Relaxed structures: BaSrCa2Bi2O

In BaSrCa2Bi2O, every Bi atom was replaced by P or As. Each began in the structure of BaSrCa2Bi2O, and the atoms and the lattice relaxed within its symmetry.

BaSrCa2Bi2O (I4mm), relaxed in r2SCAN (VASP):
{"group": "I4mm", "cell": {"a": 4.899, "c": 17.692}, "sites": [["Ba", "2a", 0, 0, 0.9985], ["Bi", "2a", 0, 0, 0.1975], ["Bi", "2a", 0, 0, 0.4581], ["Ca", "4b", 0, 0.5, 0.3271], ["O", "2a", 0, 0, 0.8189], ["Sr", "2a", 0, 0, 0.671]]}

BaSrCa2Bi2O (I4mm), relaxed in PBEsol+D3 (SIESTA):
{"group": "I4mm", "cell": {"a": 4.818, "c": 17.26}, "sites": [["Ba", "2a", 0, 0, 0.997], ["Bi", "2a", 0, 0, 0.1961], ["Bi", "2a", 0, 0, 0.4604], ["Ca", "4b", 0, 0.5, 0.3273], ["O", "2a", 0, 0, 0.8205], ["Sr", "2a", 0, 0, 0.6696]]}

BaSrCa2P2O (I4mm), relaxed in PBEsol (VASP):
{"group": "I4mm", "cell": {"a": 4.565, "c": 16.108}, "sites": [["Ba", "2a", 0, 0, 0.0035], ["Ca", "4b", 0, 0.5, 0.3276], ["O", "2a", 0, 0, 0.8204], ["P", "2a", 0, 0, 0.2014], ["P", "2a", 0, 0, 0.4562], ["Sr", "2a", 0, 0, 0.6613]]}

BaSrCa2P2O (I4mm), relaxed in PBEsol+D3 (SIESTA):
{"group": "I4mm", "cell": {"a": 4.545, "c": 16.0}, "sites": [["Ba", "2a", 0, 0, 0.0035], ["Ca", "4b", 0, 0.5, 0.3276], ["O", "2a", 0, 0, 0.8206], ["P", "2a", 0, 0, 0.2015], ["P", "2a", 0, 0, 0.4565], ["Sr", "2a", 0, 0, 0.6609]]}

BaSrCa2As2O (I4mm), relaxed in r2SCAN (VASP):
{"group": "I4mm", "cell": {"a": 4.673, "c": 16.616}, "sites": [["As", "2a", 0, 0, 0.2006], ["As", "2a", 0, 0, 0.4564], ["Ba", "2a", 0, 0, 0.0022], ["Ca", "4b", 0, 0.5, 0.3275], ["O", "2a", 0, 0, 0.8202], ["Sr", "2a", 0, 0, 0.6637]]}
